Relaxed structures: VSn3S6Se2

One point defect at a time was put into VSn3S6Se2: Sn vacancy (next to 4 S and 2 Se); Se-on-Sn antisite (next to 4 S and 2 Se); Cu interstitial. The perfect cell has 24 atoms. Its lattice was held, and the atoms relaxed.

VSn3S6Se2 (Cm), spin-polarized, relaxed in r2SCAN:
{"group": "Cm", "cell": {"a": 12.471, "b": 7.569, "c": 7.251, "beta": 123.81}, "sites": [["S", "2a", 0.1151, 0.5, 0.8607], ["S", "2a", 0.1178, 0, 0.8623], ["S", "4b", 0.3697, 0.223, 0.8647], ["S", "4b", 0.3761, 0.2276, 0.3988], ["Se", "2a", 0.1328, 0.5, 0.376], ["Se", "2a", 0.1338, 0, 0.3611], ["Sn", "2a", 0.3686, 0, 0.1292], ["Sn", "4b", 0.1205, 0.2391, 0.6109], ["V", "2a", 0.3993, 0, 0.6618]]}

VSn3S6Se2 (Cm), spin-polarized, relaxed in PBEsol:
{"group": "Cm", "cell": {"a": 12.302, "b": 7.537, "c": 7.162, "beta": 123.57}, "sites": [["S", "2a", 0.1119, 0.5, 0.8539], ["S", "2a", 0.1185, 0, 0.8686], ["S", "4b", 0.3739, 0.2285, 0.4039], ["S", "4b", 0.3741, 0.2247, 0.8638], ["Se", "2a", 0.134, 0.5, 0.3647], ["Se", "2a", 0.1369, 0, 0.3597], ["Sn", "2a", 0.3687, 0, 0.1322], ["Sn", "4b", 0.1208, 0.2419, 0.6121], ["V", "2a", 0.3924, 0, 0.6611]]}

A neutral Sn vacancy (next to 4 S and 2 Se) in VSn3S6Se2 (Cm), 24-atom cell, spin-polarized, relaxed in r2SCAN:
23
Lattice="-2.139 -3.7843 -6.0475 -2.139 3.7843 -6.0475 12.4708 0 0.1291" pbc="T T T"
Sn 0.025 -0.27 -11.284
Se 8.406 0.09 -9.766
Se 1.906 0.151 -9.515
S -1.025 1.702 -9.129
Sn 1.065 -2.072 -8.451
Sn 7.296 -1.958 -8.459
Sn 6.864 1.554 -8.188
V -2.074 0.251 -8.142
S 3.392 -2.055 -6.944
S 9.275 -1.819 -6.889
S 3.284 2.071 -6.862
S 6.023 -0.324 -6.82
S 8.942 1.727 -6.815
S 0.222 -2.994 -6.336
S -0.855 0.572 -6.24
Sn 8.12 -0.216 -5.304
Se 10.663 -0.117 -4.221
Se 4.361 -0.072 -3.794
S 7.097 -1.878 -3.689
S 7.26 1.569 -3.718
S 0.913 2.145 -3.482
V 6.081 0.059 -2.083
S 8.307 -0.07 -1.074

A neutral Sn vacancy (next to 4 S and 2 Se) in VSn3S6Se2 (Cm), 24-atom cell, spin-polarized, relaxed in PBEsol:
23
Lattice="-2.1192 -3.7685 -5.993 -2.1192 3.7685 -5.993 12.3013 0 0.147" pbc="T T T"
Sn 0.002 -0.264 -11.187
Se 8.323 0.103 -9.689
Se 1.882 0.206 -9.403
S -0.96 1.663 -9.043
Sn 1.048 -2.049 -8.357
Sn 7.204 -1.963 -8.395
V -2.045 0.211 -8.08
Sn 6.753 1.545 -8.107
S 3.332 -2.032 -6.852
S 9.186 -1.806 -6.808
S 5.898 -0.346 -6.75
S 3.231 2.031 -6.816
S 8.833 1.71 -6.743
S 0.163 -2.931 -6.233
S -0.857 0.588 -6.187
Sn 7.989 -0.213 -5.24
Se 10.535 -0.149 -4.136
Se 4.302 -0.082 -3.786
S 7.113 1.564 -3.661
S 6.927 -1.853 -3.619
S 0.861 2.123 -3.452
V 5.994 0.055 -2.051
S 8.173 -0.059 -1.043

A neutral Se-on-Sn antisite (next to 4 S and 2 Se) in VSn3S6Se2 (Cm), 24-atom cell, spin-polarized, relaxed in r2SCAN:
24
Lattice="-2.139 -3.7843 -6.0475 -2.139 3.7843 -6.0475 12.4708 0 0.1291" pbc="T T T"
Sn -0.196 -0.053 -11.306
Se 2.072 -0.001 -9.784
Se 8.374 0.016 -9.699
Sn 0.881 -1.951 -8.281
Se 1.087 1.947 -8.286
Sn 7.224 -1.888 -8.217
Sn 7.123 1.87 -8.249
V -2.072 0.279 -8.109
S -0.246 -0.01 -6.894
S 3.022 2.017 -6.901
S 2.987 -2.105 -6.835
S 9.336 -1.671 -6.794
S 6.188 0.034 -6.705
S 9.332 1.774 -6.734
Sn 8.219 -0.079 -5.146
Se 4.179 -0.119 -3.749
Se 10.496 -0.035 -3.699
S 0.93 -2.083 -3.568
S 7.152 -1.774 -3.591
S 7.224 1.727 -3.597
S 0.909 2.093 -3.609
V 6.273 0.028 -2.164
S 2.039 -0.019 -0.752
S 8.251 0.002 -0.792

A neutral Se-on-Sn antisite (next to 4 S and 2 Se) in VSn3S6Se2 (Cm), 24-atom cell, spin-polarized, relaxed in PBEsol:
24
Lattice="-2.1192 -3.7685 -5.993 -2.1192 3.7685 -5.993 12.3013 0 0.147" pbc="T T T"
Sn -0.224 -0.068 -11.198
Se 2.078 0.023 -9.698
Se 8.292 0.028 -9.655
Sn 0.864 -1.958 -8.238
Sn 7.12 -1.852 -8.155
Sn 7.033 1.838 -8.167
Se 1.004 1.909 -8.243
V -2.065 0.206 -8.022
S 2.988 -2.1 -6.772
S -0.204 0.039 -6.835
S 3.021 2.043 -6.836
S 9.228 -1.676 -6.704
S 6.031 0.005 -6.646
S 9.174 1.748 -6.642
Sn 8.078 -0.072 -5.088
Se 4.192 -0.117 -3.721
Se 10.384 -0.028 -3.653
S 0.936 -2.05 -3.499
S 6.999 -1.75 -3.503
S 7.043 1.709 -3.518
S 0.824 2.092 -3.54
V 6.188 0.044 -2.057
S 1.971 -0.024 -0.759
S 8.1 0.012 -0.772

A neutral Cu interstitial in VSn3S6Se2 (Cm), 24-atom cell, spin-polarized, relaxed in r2SCAN:
25
Lattice="-2.139 -3.7843 -6.0475 -2.139 3.7843 -6.0475 12.4708 0 0.1291" pbc="T T T"
Sn -0.108 0 -11.189
Se 2.151 0 -9.725
Se 8.299 0 -9.588
Sn 0.986 -1.887 -8.217
V -2.003 0 -8.21
Sn 0.986 1.887 -8.217
Sn 7.144 -1.914 -8.086
Sn 7.144 1.914 -8.086
S -0.112 0 -6.805
S 3.064 -2.062 -6.73
S 9.31 -1.749 -6.659
S 9.31 1.749 -6.659
S 3.064 2.062 -6.73
S 6.203 0 -6.604
Sn 8.228 0 -5.028
Se 4.22 0 -3.681
S 0.97 -2.052 -3.569
Se 10.482 0 -3.576
S 0.97 2.052 -3.569
S 7.182 -1.737 -3.464
S 7.182 1.737 -3.464
V 6.213 0 -2.032
S 2.063 0 -0.682
S 8.216 0 -0.661
Cu 12.323 0 0.066

A neutral Cu interstitial in VSn3S6Se2 (Cm), 24-atom cell, spin-polarized, relaxed in PBEsol:
25
Lattice="-2.1192 -3.7685 -5.993 -2.1192 3.7685 -5.993 12.3013 0 0.147" pbc="T T T"
Sn -0.111 0 -11.078
Se 2.172 0 -9.639
Se 8.201 0 -9.495
Sn 0.968 -1.88 -8.139
V -1.968 0 -8.12
Sn 0.968 1.88 -8.139
Sn 7.027 -1.901 -8.005
Sn 7.027 1.901 -8.005
S 3.07 -2.049 -6.666
S -0.169 0 -6.706
S 3.07 2.049 -6.666
S 9.202 -1.733 -6.597
S 9.202 1.733 -6.597
S 6.064 0 -6.523
Sn 8.102 0 -4.962
Se 4.211 0 -3.677
S 0.896 -2.05 -3.507
Se 10.382 0 -3.538
S 0.896 2.05 -3.507
S 7.037 -1.726 -3.414
S 7.037 1.726 -3.414
V 6.079 0 -1.993
S 2.02 0 -0.67
S 8.059 0 -0.639
Cu 12.15 0 0.07
